Crystal record: Rb4Sr4AsPBi2 (I4mm)

This crystal was built from Cs2Sr2AsBi (P4mm) by replacing 50% of the As by P in an ordered pattern, then replacing Cs by Rb.

How was it computed?
Our DFT code relaxed the cell in HSE06, with our DFT code's soft PAW datasets, plane waves to 420 eV, Gaussian smearing of 0.02 eV. A copy was also relaxed with r2SCAN (our DFT code) and r2SCAN+SOC (our DFT code).

Computing times, on virtual CPUs of a shared AMD EPYC server
Method | k-points | One run
HSE06 (our DFT code) | 4×4×4 | 98 s on 6 CPUs
r2SCAN (our DFT code) | 4×4×4 | 2.1 min on 1 CPU
TM (VASP) | 4×4×4 | not given
r2SCAN+SOC (our DFT code) | 4×4×4 | 98 s on 4 CPUs
HSEsol (our DFT code) | 2×2×2 | 92 s on 1 CPU
G0W0@HSE06 (VASP) | 1×1×1 | not given
evGW0@r2SCAN (VASP) | 2×2×2 | not given
One run is the wall time to compute the 12-atom cell from scratch, at fixed geometry with those k-points, plus any analysis of its bands, orbitals and charges, which differs between methods. Semilocal runs correct the energies, forces and stresses of HSEsol (our DFT code) for a coarse k-mesh, and a single run's time leaves them out.

The formation energy's elemental references include orthorhombic P.

Where are the atoms?
The crystal is tetragonal (I4mm). Its primitive cell in extended XYZ format, in Å:
12
Lattice="-5.5576 5.5576 0 -5.5576 -5.5576 0 5.5576 0 8.4073" pbc="T T T"
P -2.779 -2.779 6.807
As -2.779 2.779 6.931
Sr 2.779 0.02 5.456
Sr -2.779 -0.02 5.456
Sr 0.02 2.779 5.456
Sr -0.02 -2.779 5.456
Rb 0 0 0.025
Rb -5.558 0 0.025
Rb -2.779 -2.779 2.124
Rb -2.779 2.779 2.046
Bi 0 0 3.578
Bi -5.558 0 3.578

What does the calculation predict?
Property | HSE06 | r2SCAN | r2SCAN+SOC
Band gap (eV) | 1.30 | 1.20 | 0.83
Formation energy (eV/atom) | −0.795 | −0.887 | −0.878
Volume per atom (Å³) | 43.28 | 43.15 | 43.12
Harmonic-mean electron mass (m_e) | n/a | 0.215 | 0.207
Highest TO phonon at Γ (cm⁻¹) | 187 | 189 | n/a

In HSE06 the gap is direct. The self-consistent evGW0@r2SCAN in the program VASP gives a band gap of 1.70 eV.

What is known of its stability?
At 0 K, HSE06 finds no imaginary vibration at the zone centre, though PBEsol in our DFT code finds a vibration that is very soft or unstable.